Bi4O4Cl3Br (Amm2)

The starting structure is that of BiOCl (P4/nmm), with 1/4 of the Cl replaced by Br in one ordered arrangement.

VASP relaxed the cell in PBE+D3(BJ), with PBE PAW potentials (O, Cl, Br, Bi_d), a 520 eV cutoff, Gaussian smearing of 0.02 eV. That geometry also served for the hybrid HSE06@PBE (GPAW). A copy was also relaxed with the machine-learned potential SevenNet-0+D3(BJ).

Computing times, on virtual CPUs of a shared server
Method | k-points | One run
PBE+D3(BJ) (VASP) | 6×4×4 | not given
r2SCAN+D4 (VASP) | 6×4×4 | not given
HSE06@PBE (GPAW) | 4×2×2 | 4.5 min on 4 CPUs
SevenNet-0+D3(BJ) | n/a | under 1 s on 1 CPU
One run is the wall time to compute the 12-atom cell from scratch, at fixed geometry with those k-points, plus any analysis of its bands, orbitals and charges, which differs between methods.

Spin-orbit coupling is left out of the properties listed below, though the crystal holds Bi. The formation energy's elemental references include the Br2 molecule.

data_Bi4O4Cl3Br
_symmetry_space_group_name_H-M 'Amm2'
_symmetry_Int_Tables_number 38
_cell_length_a 3.914
_cell_length_b 7.827
_cell_length_c 15.073
_cell_angle_alpha 90
_cell_angle_beta 90
_cell_angle_gamma 90
loop_
_atom_site_label
_atom_site_fract_x
_atom_site_fract_y
_atom_site_fract_z
O1 0 0.2493 0.2511
O2 0.5 0 0.7497
O3 0.5 0 0.2524
Cl1 0.5 0.2548 0.4235
Cl2 0 0 0.0767
Br1 0 0 0.5671
Bi1 0 0 0.3357
Bi2 0.5 0.248 0.167
Bi3 0 0 0.8353

Property | PBE+D3(BJ) | HSE06@PBE | SevenNet-0+D3(BJ)
Band gap (eV) | 2.49 | 3.42 | n/a
Formation energy (eV/atom) | −1.374 | n/a | −1.428
Volume per atom (Å³) | 19.24 | n/a | 19.12
Bulk modulus (GPa) | n/a | n/a | 47

In PBE+D3(BJ) the gap is nearly direct; the valence edge is mainly O p, Cl p and Br p; the conduction edge is mainly Bi p.

The measured band gap is 3.05 eV (Tan et al., 2014; on samples of about this composition whose sites are disordered), while HSE06@PBE gives 3.42 eV.

At 0 K, SevenNet-0+D3(BJ) finds no imaginary vibration in a supercell of 24 atoms.